Relaxed structures: PtZnIn

In PtZnIn, every Pt atom was replaced by Cu, Ag or Au. Each began in the structure of PtZnIn, and the atoms and the lattice relaxed within its symmetry.

PtZnIn (F-43m), relaxed in SG4 (VASP):
{"group": "F-43m", "cell": {"a": 6.143}, "sites": [["In", "4d", 0.25, 0.25, 0.75], ["Pt", "4a", 0, 0, 0], ["Zn", "4c", 0.25, 0.25, 0.25]]}

PtZnIn (F-43m), relaxed in LDA (GPAW):
{"group": "F-43m", "cell": {"a": 6.073}, "sites": [["In", "4d", 0.25, 0.25, 0.75], ["Pt", "4a", 0, 0, 0], ["Zn", "4c", 0.25, 0.25, 0.25]]}

PtZnIn (F-43m), relaxed in SCAN (GPAW):
{"group": "F-43m", "cell": {"a": 6.112}, "sites": [["In", "4d", 0.25, 0.25, 0.75], ["Pt", "4a", 0, 0, 0], ["Zn", "4c", 0.25, 0.25, 0.25]]}

PtZnIn (F-43m), relaxed in HSE06 (our DFT code):
{"group": "F-43m", "cell": {"a": 6.206}, "sites": [["In", "4d", 0.25, 0.25, 0.75], ["Pt", "4a", 0, 0, 0], ["Zn", "4c", 0.25, 0.25, 0.25]]}

CuZnIn (F-43m), relaxed in PBEsol (our DFT code):
{"group": "F-43m", "cell": {"a": 5.965}, "sites": [["Cu", "4a", 0, 0, 0], ["In", "4d", 0.25, 0.25, 0.75], ["Zn", "4c", 0.25, 0.25, 0.25]]}

CuZnIn (F-43m), relaxed in SG4 (VASP):
{"group": "F-43m", "cell": {"a": 5.971}, "sites": [["Cu", "4a", 0, 0, 0], ["In", "4d", 0.25, 0.25, 0.75], ["Zn", "4c", 0.25, 0.25, 0.25]]}

CuZnIn (F-43m), relaxed in LDA (GPAW):
{"group": "F-43m", "cell": {"a": 5.875}, "sites": [["Cu", "4a", 0, 0, 0], ["In", "4d", 0.25, 0.25, 0.75], ["Zn", "4c", 0.25, 0.25, 0.25]]}

CuZnIn (F-43m), relaxed in SCAN (GPAW):
{"group": "F-43m", "cell": {"a": 5.954}, "sites": [["Cu", "4a", 0, 0, 0], ["In", "4d", 0.25, 0.25, 0.75], ["Zn", "4c", 0.25, 0.25, 0.25]]}

CuZnIn (F-43m), relaxed in HSE06 (our DFT code):
{"group": "F-43m", "cell": {"a": 6.059}, "sites": [["Cu", "4a", 0, 0, 0], ["In", "4d", 0.25, 0.25, 0.75], ["Zn", "4c", 0.25, 0.25, 0.25]]}

AgZnIn (F-43m), relaxed in PBEsol (our DFT code):
{"group": "F-43m", "cell": {"a": 6.274}, "sites": [["Ag", "4a", 0, 0, 0], ["In", "4d", 0.25, 0.25, 0.75], ["Zn", "4c", 0.25, 0.25, 0.25]]}

AgZnIn (F-43m), relaxed in SG4 (VASP):
{"group": "F-43m", "cell": {"a": 6.273}, "sites": [["Ag", "4a", 0, 0, 0], ["In", "4d", 0.25, 0.25, 0.75], ["Zn", "4c", 0.25, 0.25, 0.25]]}

AgZnIn (F-43m), relaxed in LDA (GPAW):
{"group": "F-43m", "cell": {"a": 6.18}, "sites": [["Ag", "4a", 0, 0, 0], ["In", "4d", 0.25, 0.25, 0.75], ["Zn", "4c", 0.25, 0.25, 0.25]]}

AgZnIn (F-43m), relaxed in SCAN (GPAW):
{"group": "F-43m", "cell": {"a": 6.27}, "sites": [["Ag", "4a", 0, 0, 0], ["In", "4d", 0.25, 0.25, 0.75], ["Zn", "4c", 0.25, 0.25, 0.25]]}

AgZnIn (F-43m), relaxed in HSE06 (our DFT code):
{"group": "F-43m", "cell": {"a": 6.371}, "sites": [["Ag", "4a", 0, 0, 0], ["In", "4d", 0.25, 0.25, 0.75], ["Zn", "4c", 0.25, 0.25, 0.25]]}

AuZnIn (F-43m), relaxed in PBEsol (our DFT code):
{"group": "F-43m", "cell": {"a": 6.267}, "sites": [["Au", "4a", 0, 0, 0], ["In", "4d", 0.25, 0.25, 0.75], ["Zn", "4c", 0.25, 0.25, 0.25]]}

AuZnIn (F-43m), relaxed in SG4 (VASP):
{"group": "F-43m", "cell": {"a": 6.262}, "sites": [["Au", "4a", 0, 0, 0], ["In", "4d", 0.25, 0.25, 0.75], ["Zn", "4c", 0.25, 0.25, 0.25]]}

AuZnIn (F-43m), relaxed in LDA (GPAW):
{"group": "F-43m", "cell": {"a": 6.194}, "sites": [["Au", "4a", 0, 0, 0], ["In", "4d", 0.25, 0.25, 0.75], ["Zn", "4c", 0.25, 0.25, 0.25]]}

AuZnIn (F-43m), relaxed in SCAN (GPAW):
{"group": "F-43m", "cell": {"a": 6.243}, "sites": [["Au", "4a", 0, 0, 0], ["In", "4d", 0.25, 0.25, 0.75], ["Zn", "4c", 0.25, 0.25, 0.25]]}

AuZnIn (F-43m), relaxed in HSE06 (our DFT code):
{"group": "F-43m", "cell": {"a": 6.334}, "sites": [["Au", "4a", 0, 0, 0], ["In", "4d", 0.25, 0.25, 0.75], ["Zn", "4c", 0.25, 0.25, 0.25]]}

CuZnIn (F-43m), held on the lattice of PtZnIn, relaxed in r2SCAN (our DFT code):
{"group": "F-43m", "cell": {"a": 6.173}, "sites": [["Cu", "4a", 0, 0, 0], ["In", "4d", 0.25, 0.25, 0.75], ["Zn", "4c", 0.25, 0.25, 0.25]]}

CuZnIn (F-43m), held on the lattice of PtZnIn, relaxed in PBEsol (our DFT code):
{"group": "F-43m", "cell": {"a": 6.144}, "sites": [["Cu", "4a", 0, 0, 0], ["In", "4d", 0.25, 0.25, 0.75], ["Zn", "4c", 0.25, 0.25, 0.25]]}

CuZnIn (F-43m), held on the lattice of PtZnIn, relaxed in SG4 (VASP):
{"group": "F-43m", "cell": {"a": 6.143}, "sites": [["Cu", "4a", 0, 0, 0], ["In", "4d", 0.25, 0.25, 0.75], ["Zn", "4c", 0.25, 0.25, 0.25]]}

CuZnIn (F-43m), held on the lattice of PtZnIn, relaxed in LDA (GPAW):
{"group": "F-43m", "cell": {"a": 6.072}, "sites": [["Cu", "4a", 0, 0, 0], ["In", "4d", 0.25, 0.25, 0.75], ["Zn", "4c", 0.25, 0.25, 0.25]]}

CuZnIn (F-43m), held on the lattice of PtZnIn, relaxed in SCAN (GPAW):
{"group": "F-43m", "cell": {"a": 6.112}, "sites": [["Cu", "4a", 0, 0, 0], ["In", "4d", 0.25, 0.25, 0.75], ["Zn", "4c", 0.25, 0.25, 0.25]]}

CuZnIn (F-43m), held on the lattice of PtZnIn, relaxed in HSE06 (our DFT code):
{"group": "F-43m", "cell": {"a": 6.206}, "sites": [["Cu", "4a", 0, 0, 0], ["In", "4d", 0.25, 0.25, 0.75], ["Zn", "4c", 0.25, 0.25, 0.25]]}
